Orthorhombic V3MoC4 from first principles

V3MoC4 was derived from Ta3CrC4 (P4/mmm; itself made from TaC by substitution) by replacing Ta by V, then replacing Cr by Mo, then rearranging the Mo and V atoms into a pattern of space group Imma.

The geometry is from r2SCAN (our DFT code, 500 eV cutoff) under symmetry constraints. Single-point runs followed with the hybrid HSE06 (our DFT code). Values from PBEsol (our DFT code) and the machine-learned potential MACE-MPA-0 follow a separate relaxation.

Computing times, on virtual CPUs of a shared Intel Xeon server
Method | k-points | One run
r2SCAN (our DFT code) | 7×7×7 | 3.3 min on 1 CPU
r2SCAN (VASP) | 7×7×7 | not given
PBEsol (our DFT code) | 7×7×7 | 2.5 min on 1 CPU
revTPSS (VASP) | 7×7×7 | not given
HSE06 (our DFT code) | 7×7×7 | 3.8 min on 8 CPUs
HISS (our DFT code) | 7×7×7 | 4 min on 8 CPUs
MACE-MPA-0 | n/a | 1.1 s on 1 CPU
One run is the wall time to compute the 16-atom cell from scratch, at fixed geometry with those k-points, plus any analysis of its bands, orbitals and charges, which differs between methods.

The formation energy's elemental references include diamond-cubic C. HSE06 tends to make a metal's bands too wide and its moments too large, so a GGA is often nearer to measurement. The density of states is a broadened average over interpolated bands, and can be 20% or more from the value at the Fermi level itself. The k-mesh alone can make changes of about 3% in the density of states, so its trend here is hardly resolved.

Orthorhombic, Imma (No. 74), with a = 4.210 Å, b = 4.212 Å, c = 16.795 Å
C 4e (0, 3/4, 0.0661), 4e (0, 1/4, 0.4375), 4e (0, 1/4, 0.1906), 4e (0, 1/4, 0.6876)
Mo 4e (0, 1/4, 0.0643)
V 4e (0, 1/4, 0.5648), 4e (0, 3/4, 0.1903), 4e (0, 1/4, 0.3116)

Formation energy (eV/atom): r2SCAN gives −0.419, PBEsol gives −0.382, MACE-MPA-0 gives −0.295
Volume per atom (Å³): r2SCAN gives 9.31, PBEsol gives 9.12, MACE-MPA-0 gives 9.37
Bulk modulus (GPa): MACE-MPA-0 gives 345
Density of states within 0.4 eV of E_F (states/eV per atom): r2SCAN gives 0.56, HSE06 gives 0.43, PBEsol gives 0.56

It has no band gap in r2SCAN, and the states at the Fermi level are mainly V d. It has none in HSE06 or HISS either.

At 0 K, PBEsol finds no imaginary vibration at the zone centre.